Relaxed structures: CdTe

In CdTe, a fraction x of the Cd atoms was replaced by Zn. Every composition used one cell of 8 atoms with 4 of these sites, and the atoms and the lattice relaxed.

ZnCd3Te4 (P-43m), relaxed in PBEsol (Quantum ESPRESSO):
{"group": "P-43m", "cell": {"a": 6.391}, "sites": [["Cd", "3c", 0, 0.5, 0.5], ["Te", "4e", 0.2395, 0.2395, 0.2395], ["Zn", "1a", 0, 0, 0]]}

Zn3CdTe4 (P-43m), relaxed in PBEsol (Quantum ESPRESSO):
{"group": "P-43m", "cell": {"a": 6.18}, "sites": [["Cd", "1b", 0.5, 0.5, 0.5], ["Te", "4e", 0.2403, 0.2403, 0.7597], ["Zn", "3d", 0, 0, 0.5]]}
